Relaxed structures: CoPd2

In CoPd2, every Co atom was replaced by Fe or Ir. Each began in the structure of CoPd2, and the atoms and the lattice relaxed within its symmetry.

IrPd2 (Pnma), held on the lattice of CoPd2, relaxed in PBEsol (VASP):
{"group": "Pnma", "cell": {"a": 5.337, "b": 3.758, "c": 8.0}, "sites": [["Ir", "4c", 0.1197, 0.25, 0.9224], ["Pd", "4c", 0.1239, 0.25, 0.5852], ["Pd", "4c", 0.1262, 0.25, 0.2517]]}
